Computed properties of Ba2Au2CS (P-6m2)

Ba2Au2CS was built from Ba2Ag2CS (P-6m2; itself made from BaAgSb by substitution) by replacing Ag by Au.

The geometry is from r2SCAN (VASP, 520 eV cutoff) under symmetry constraints. Values from PBEsol (Quantum ESPRESSO) and the machine-learned potential PET-MAD-S 1.6 follow a separate relaxation.

Computing times, on virtual CPUs of a shared Intel Xeon server
Method | k-points | One run
r2SCAN (VASP) | 11×11×5 | not given
r2SCAN (GPAW) | 11×11×5 | 5.2 min on 4 CPUs
PBEsol (Quantum ESPRESSO) | 11×11×5 | not given
r2SCAN+rVV10 (VASP) | 11×11×5 | not given
HSE06 (PySCF) | 6×6×3 | not given
PET-MAD-S 1.6 | n/a | under 1 s on 1 CPU
One run is the wall time to compute the 6-atom cell from scratch, at fixed geometry with those k-points, plus any analysis of its bands, orbitals and charges, which differs between methods.

A machine-learned potential finds that this structure, once disturbed, distorts and gains at least 255 meV per atom. The formation energy's elemental references include diamond-cubic C and the S8 molecule.

Hexagonal, P-6m2 (No. 187), with a = 4.309 Å, c = 8.907 Å
C 1e (2/3, 1/3, 0)
S 1d (1/3, 2/3, 1/2)
Au 1f (2/3, 1/3, 1/2), 1c (1/3, 2/3, 0)
Ba 2g (0, 0, 0.220)

Method | Formation energy (eV/atom) | Volume per atom (Å³)
r2SCAN | −0.318 | 23.87
PBEsol | −0.209 | 22.99
PET-MAD-S 1.6 | −0.311 | 23.81

It has no band gap in r2SCAN.

At 0 K, PET-MAD-S 1.6 finds it unstable, with imaginary vibration at the zone centre (down to 177i cm⁻¹).